Relaxed structures: Mo3CrN4

The Cr and Mo atoms of Mo3CrN4 were arranged in different patterns on the sites that they share. All patterns used one cell of 16 atoms with 8 of these sites, and the atoms and the lattice relaxed.

Mo3CrN4 (P-3m1), P3m1 order with 12% unlike pairs, relaxed in PBEsol:
{"group": "P-3m1", "cell": {"a": 2.8, "c": 10.987}, "sites": [["Cr", "1b", 0, 0, 0.5], ["Mo", "1a", 0, 0, 0], ["Mo", "2c", 0, 0, 0.2585], ["N", "2d", "1/3", "2/3", 0.3882], ["N", "2d", "1/3", "2/3", 0.8706]]}

Mo3CrN4 (P-6m2), P3m1 order with 6% unlike pairs, unstable to distortion according to a learned potential, relaxed in PBEsol:
{"group": "P-6m2", "cell": {"a": 2.8, "c": 21.981}, "sites": [["Cr", "2g", 0, 0, 0.0564], ["Mo", "2g", 0, 0, 0.1774], ["Mo", "2g", 0, 0, 0.3066], ["Mo", "2g", 0, 0, 0.4355], ["N", "1c", "1/3", "2/3", 0], ["N", "1d", "1/3", "2/3", 0.5], ["N", "2h", "1/3", "2/3", 0.2419], ["N", "2i", "2/3", "1/3", 0.1124], ["N", "2i", "2/3", "1/3", 0.371]]}
